Trigonal Hf8O13 from first principles

Hf8O13 was modelled from Ti8O13 (R-3) by replacing Ti by Hf.

We optimised the atoms and lattice with plane-wave PBE in VASP, keeping the symmetry. We then ran the hybrid HSEsol (VASP) on the result. For comparison we relaxed it with the machine-learned potential MACE-MPA-0.

Computing times, on virtual CPUs of a shared server
Method | k-points | One run
PBE (VASP) | 3×3×3 | not given
r2SCAN (Quantum ESPRESSO) | 3×3×3 | 16 min on 12 CPUs
HSEsol (VASP) | 2×2×2 | not given
MACE-MPA-0 | n/a | under 1 s on 1 CPU
One run is the wall time to compute the 21-atom cell from scratch, at fixed geometry with those k-points, plus any analysis of its bands, orbitals and charges, which differs between methods.

data_Hf8O13
_symmetry_space_group_name_H-M 'R-3'
_symmetry_Int_Tables_number 148
_cell_length_a 8.3
_cell_length_b 8.3
_cell_length_c 14.937
_cell_angle_alpha 90
_cell_angle_beta 90
_cell_angle_gamma 120
loop_
_atom_site_label
_atom_site_fract_x
_atom_site_fract_y
_atom_site_fract_z
O1 0 0 0
O2 0.2454 0.4208 0.0036
O3 0.0254 0.2086 0.1762
Hf1 0.2254 0.2031 0.0823
Hf2 0 0 0.2777

Hf has 6 O at 2.00 to 2.24 Å.

Property | PBE | HSEsol | MACE-MPA-0
Band gap (eV) | 0.96 | 1.40 | n/a
Formation energy (eV/atom) | −3.116 | n/a | −3.241
Volume per atom (Å³) | 14.15 | n/a | 14.31
Bulk modulus (GPa) | 155 | n/a | 153
Shear modulus (GPa) | 66 | n/a | 33
Debye temperature from elasticity (K) | 369 | n/a | 266
Highest TO phonon at Γ (cm⁻¹) | 740 | n/a | 598

In PBE the valence edge is mainly Hf d. In Quantum ESPRESSO, PBE gives a band gap of 0.83 eV. Local-orbital vdW-DF2 in the program SIESTA disagrees on the band gap, giving 0.58 eV.

At 0 K, PBE finds it unstable, with imaginary vibration at the zone centre (down to 62i cm⁻¹).